Ta4WTi2C7 (Cm)

The starting structure is that of TaC (Fm-3m), with 1/7 of the Ta replaced by W and 2/7 of the Ta replaced by Ti in one ordered arrangement.

The geometry is from r2SCAN (VASP, 520 eV cutoff) under symmetry constraints. Values from PBE (VASP) and the machine-learned potential PET-OMAD-S follow a separate relaxation.

Computing times, on virtual CPUs of a shared server
Method | k-points | One run
r2SCAN (VASP) | 10×10×4 | not given
r2SCAN (GPAW) | 10×10×4 | 18 min on 8 CPUs
PBE (VASP) | 10×10×4 | not given
LAK (VASP) | 10×10×4 | not given
PET-OMAD-S | n/a | under 1 s on 1 CPU
One run is the wall time to compute the 14-atom cell from scratch, at fixed geometry with those k-points, plus any analysis of its bands, orbitals and charges, which differs between methods.

The density of states is a broadened average over interpolated bands, and can be 20% or more from the value at the Fermi level itself. The formation energy's elemental references include diamond-cubic C. The k-mesh alone can make changes of about 3% in the density of states, so its trend here is hardly resolved. A review of the runs doubts the density of states, as the average over energy may be far from the value at the Fermi level itself, and can even change the other way.

data_Ta4WTi2C7
_symmetry_space_group_name_H-M 'Cm'
_symmetry_Int_Tables_number 8
_cell_length_a 13.641
_cell_length_b 3.122
_cell_length_c 7.644
_cell_angle_alpha 90
_cell_angle_beta 111.98
_cell_angle_gamma 90
loop_
_atom_site_label
_atom_site_fract_x
_atom_site_fract_y
_atom_site_fract_z
C1 0.1425 0 0.9282
C2 0.7149 0 0.6427
C3 0.2854 0 0.3603
C4 0.8574 0 0.0705
C5 0.4297 0 0.7854
C6 0.0016 0 0.5044
C7 0.5703 0 0.2108
Ti1 0.9989 0 0.9948
Ti2 0.5683 0 0.7171
Ta1 0.1397 0 0.4338
Ta2 0.7116 0 0.1425
Ta3 0.2867 0 0.8533
Ta4 0.429 0 0.2858
W1 0.8641 0 0.5704

Formation energy (eV/atom): r2SCAN gives −0.736, PBE gives −0.648, PET-OMAD-S gives −0.693
Volume per atom (Å³): r2SCAN gives 10.78, PBE gives 10.84, PET-OMAD-S gives 10.55
Bulk modulus (GPa): PET-OMAD-S gives 289
Density of states within 0.4 eV of E_F (states/eV per atom): r2SCAN gives 0.30, PBE gives 0.32

It has no band gap in r2SCAN, and the states at the Fermi level are mainly Ta d and Ti d.

At 0 K, PET-OMAD-S finds it unstable, with imaginary vibration in a supercell of 28 atoms (down to 78i cm⁻¹).